Relaxed structures: Pt2GeSi

The outermost plane of Ge on both faces of a (010) film of Pt2GeSi was replaced by Pd, Sn or Pb. The film has 16 atoms in its cell. They relaxed, at the in-plane lattice that an earlier step gave it.

A (010) film of Pt2GeSi, about 12 Å thick (on the ordered crystal's own axes), relaxed in PBE (Quantum ESPRESSO):
16
Lattice="5.7488 0 0 0 3.6874 0 0 0 24.3902" pbc="T T F"
Pt 2.94 0 6.848
Ge 4.68 1.844 6.866
Si 0.884 0 7.967
Pt 2.977 1.844 8.96
Pt 0.073 1.844 9.356
Si 3.94 0 10.161
Ge 1.794 1.844 11.207
Pt 5.706 0 11.765
Pt 2.831 0 12.625
Ge 4.669 1.844 13.183
Si 1.066 0 14.229
Pt 2.948 1.844 15.034
Pt 0.102 1.844 15.43
Si 3.759 0 16.423
Pt 0.066 0 17.542
Ge 1.806 1.844 17.525

A (010) film of Pt2GeSi, about 12 Å thick (on the ordered crystal's own axes), with Pd for the outermost Ge, relaxed in PBE (Quantum ESPRESSO):
16
Lattice="5.7488 0 0 0 3.6874 0 0 0 23.6993" pbc="T T F"
Pd 4.845 1.844 6.511
Pt 2.659 0 6.74
Si 0.454 0 7.349
Pt 3.054 1.844 8.664
Pt 0.175 1.844 9.034
Si 4.076 0 9.76
Ge 1.92 1.844 10.856
Pt 0.065 0 11.395
Pt 2.939 0 12.305
Ge 4.795 1.844 12.843
Si 1.201 0 13.939
Pt 3.049 1.844 14.665
Pt 0.179 1.844 15.036
Si 3.328 0 16.35
Pt 5.533 0 16.96
Pd 1.97 1.844 17.188

A (010) film of Pt2GeSi, about 12 Å thick (on the ordered crystal's own axes), with Sn for the outermost Ge, relaxed in PBE (Quantum ESPRESSO):
16
Lattice="5.7488 0 0 0 3.6874 0 0 0 23.6993" pbc="T T F"
Sn 4.833 1.844 6.26
Pt 2.814 0 6.406
Si 0.965 0 7.779
Pt 2.941 1.844 8.574
Pt 0.037 1.844 9.062
Si 3.936 0 9.778
Ge 1.798 1.844 10.859
Pt 5.672 0 11.434
Pt 2.798 0 12.265
Ge 4.672 1.844 12.84
Si 1.062 0 13.921
Pt 2.911 1.844 14.638
Pt 0.066 1.844 15.125
Si 3.839 0 15.92
Pt 5.689 0 17.294
Sn 1.958 1.844 17.44

A (010) film of Pt2GeSi, about 12 Å thick (on the ordered crystal's own axes), with Pb for the outermost Ge, relaxed in PBE (Quantum ESPRESSO):
16
Lattice="5.7488 0 0 0 3.6874 0 0 0 23.6993" pbc="T T F"
Pb 4.915 1.844 6.081
Pt 2.727 0 6.391
Si 0.993 0 7.866
Pt 2.93 1.844 8.566
Pt 0.025 1.844 9.075
Si 3.939 0 9.755
Ge 1.803 1.844 10.862
Pt 5.663 0 11.429
Pt 2.788 0 12.27
Ge 4.678 1.844 12.837
Si 1.065 0 13.945
Pt 2.899 1.844 14.624
Pt 0.056 1.844 15.134
Si 3.868 0 15.833
Pt 5.602 0 17.309
Pb 2.04 1.844 17.618
